Relaxed structures: Y2ZnAl

In Y2ZnAl, every Al atom was replaced by Si, Ga or In. Each began in the structure of Y2ZnAl, and the atoms and the lattice relaxed within its symmetry.

Y2ZnAl (Amm2), relaxed in r2SCAN+SOC:
{"group": "Amm2", "cell": {"a": 4.39, "b": 3.85, "c": 11.443}, "sites": [["Al", "2b", 0.5, 0, 0.5864], ["Y", "2a", 0, 0, 0.0034], ["Y", "2b", 0.5, 0, 0.303], ["Zn", "2a", 0, 0, 0.7224]]}

Y2ZnAl (Amm2), relaxed in HSE12:
{"group": "Amm2", "cell": {"a": 4.441, "b": 3.81, "c": 11.513}, "sites": [["Al", "2b", 0.5, 0, 0.5857], ["Y", "2a", 0, 0, 0.0029], ["Y", "2b", 0.5, 0, 0.3039], ["Zn", "2a", 0, 0, 0.7228]]}

Y2ZnSi (Amm2), relaxed in PBEsol:
{"group": "Amm2", "cell": {"a": 4.008, "b": 4.14, "c": 10.681}, "sites": [["Si", "2b", 0.5, 0, 0.4184], ["Y", "2a", 0, 0, 0.9873], ["Y", "2b", 0.5, 0, 0.7031], ["Zn", "2a", 0, 0, 0.2759]]}

Y2ZnSi (Amm2), relaxed in r2SCAN+SOC:
{"group": "Amm2", "cell": {"a": 4.043, "b": 4.212, "c": 10.767}, "sites": [["Si", "2b", 0.5, 0, 0.4184], ["Y", "2a", 0, 0, 0.9863], ["Y", "2b", 0.5, 0, 0.7044], ["Zn", "2a", 0, 0, 0.2756]]}

Y2ZnSi (Amm2), relaxed in HSE12:
{"group": "Amm2", "cell": {"a": 4.059, "b": 4.208, "c": 10.797}, "sites": [["Si", "2b", 0.5, 0, 0.4188], ["Y", "2a", 0, 0, 0.9864], ["Y", "2b", 0.5, 0, 0.7041], ["Zn", "2a", 0, 0, 0.2754]]}

Y2ZnSi (Amm2), relaxed in HSE06:
{"group": "Amm2", "cell": {"a": 4.06, "b": 4.208, "c": 10.801}, "sites": [["Si", "2b", 0.5, 0, 0.419], ["Y", "2a", 0, 0, 0.9864], ["Y", "2b", 0.5, 0, 0.704], ["Zn", "2a", 0, 0, 0.2753]]}

Y2ZnGa (Amm2), relaxed in PBEsol:
{"group": "Amm2", "cell": {"a": 4.31, "b": 3.792, "c": 11.126}, "sites": [["Ga", "2b", 0.5, 0, 0.5817], ["Y", "2a", 0, 0, 0.0068], ["Y", "2b", 0.5, 0, 0.3018], ["Zn", "2a", 0, 0, 0.7251]]}

Y2ZnGa (Amm2), relaxed in r2SCAN+SOC:
{"group": "Amm2", "cell": {"a": 4.319, "b": 3.91, "c": 11.195}, "sites": [["Ga", "2b", 0.5, 0, 0.5808], ["Y", "2a", 0, 0, 0.0092], ["Y", "2b", 0.5, 0, 0.2993], ["Zn", "2a", 0, 0, 0.726]]}

Y2ZnGa (Amm2), relaxed in HSE12:
{"group": "Amm2", "cell": {"a": 4.383, "b": 3.838, "c": 11.331}, "sites": [["Ga", "2b", 0.5, 0, 0.5818], ["Y", "2a", 0, 0, 0.0064], ["Y", "2b", 0.5, 0, 0.3018], ["Zn", "2a", 0, 0, 0.7253]]}

Y2ZnGa (Amm2), relaxed in HSE06:
{"group": "Amm2", "cell": {"a": 4.385, "b": 3.837, "c": 11.333}, "sites": [["Ga", "2b", 0.5, 0, 0.5816], ["Y", "2a", 0, 0, 0.0065], ["Y", "2b", 0.5, 0, 0.3017], ["Zn", "2a", 0, 0, 0.7255]]}

Y2ZnIn (Amm2), relaxed in PBEsol:
{"group": "Amm2", "cell": {"a": 4.519, "b": 3.771, "c": 11.561}, "sites": [["In", "2b", 0.5, 0, 0.5832], ["Y", "2a", 0, 0, 0.9971], ["Y", "2b", 0.5, 0, 0.3053], ["Zn", "2a", 0, 0, 0.7297]]}

Y2ZnIn (Amm2), relaxed in r2SCAN+SOC:
{"group": "Amm2", "cell": {"a": 4.515, "b": 3.937, "c": 11.566}, "sites": [["In", "2b", 0.5, 0, 0.5812], ["Y", "2a", 0, 0, 0.0015], ["Y", "2b", 0.5, 0, 0.3013], ["Zn", "2a", 0, 0, 0.7314]]}

Y2ZnIn (Amm2), relaxed in HSE12:
{"group": "Amm2", "cell": {"a": 4.577, "b": 3.866, "c": 11.691}, "sites": [["In", "2b", 0.5, 0, 0.5823], ["Y", "2a", 0, 0, 0.999], ["Y", "2b", 0.5, 0, 0.3041], ["Zn", "2a", 0, 0, 0.73]]}

Y2ZnIn (Amm2), relaxed in HSE06:
{"group": "Amm2", "cell": {"a": 4.579, "b": 3.865, "c": 11.695}, "sites": [["In", "2b", 0.5, 0, 0.5821], ["Y", "2a", 0, 0, 0.9989], ["Y", "2b", 0.5, 0, 0.304], ["Zn", "2a", 0, 0, 0.7302]]}

Y2ZnSi (Amm2), held on the lattice of Y2ZnAl, relaxed in r2SCAN:
{"group": "Amm2", "cell": {"a": 4.39, "b": 3.851, "c": 11.442}, "sites": [["Si", "2b", 0.5, 0, 0.5811], ["Y", "2a", 0, 0, 0.0124], ["Y", "2b", 0.5, 0, 0.2956], ["Zn", "2a", 0, 0, 0.7262]]}

Y2ZnSi (Amm2), held on the lattice of Y2ZnAl, relaxed in PBEsol:
{"group": "Amm2", "cell": {"a": 4.39, "b": 3.696, "c": 11.429}, "sites": [["Si", "2b", 0.5, 0, 0.5817], ["Y", "2a", 0, 0, 0.0093], ["Y", "2b", 0.5, 0, 0.299], ["Zn", "2a", 0, 0, 0.7253]]}

Y2ZnSi (Amm2), held on the lattice of Y2ZnAl, relaxed in r2SCAN+SOC:
{"group": "Amm2", "cell": {"a": 4.39, "b": 3.85, "c": 11.443}, "sites": [["Si", "2b", 0.5, 0, 0.5811], ["Y", "2a", 0, 0, 0.0124], ["Y", "2b", 0.5, 0, 0.2956], ["Zn", "2a", 0, 0, 0.7262]]}

Y2ZnSi (Amm2), held on the lattice of Y2ZnAl, relaxed in HSE12:
{"group": "Amm2", "cell": {"a": 4.441, "b": 3.808, "c": 11.518}, "sites": [["Si", "2b", 0.5, 0, 0.5809], ["Y", "2a", 0, 0, 0.012], ["Y", "2b", 0.5, 0, 0.2958], ["Zn", "2a", 0, 0, 0.7266]]}

Y2ZnSi (Amm2), held on the lattice of Y2ZnAl, relaxed in HSE06:
{"group": "Amm2", "cell": {"a": 4.442, "b": 3.806, "c": 11.522}, "sites": [["Si", "2b", 0.5, 0, 0.5807], ["Y", "2a", 0, 0, 0.0117], ["Y", "2b", 0.5, 0, 0.2963], ["Zn", "2a", 0, 0, 0.7267]]}
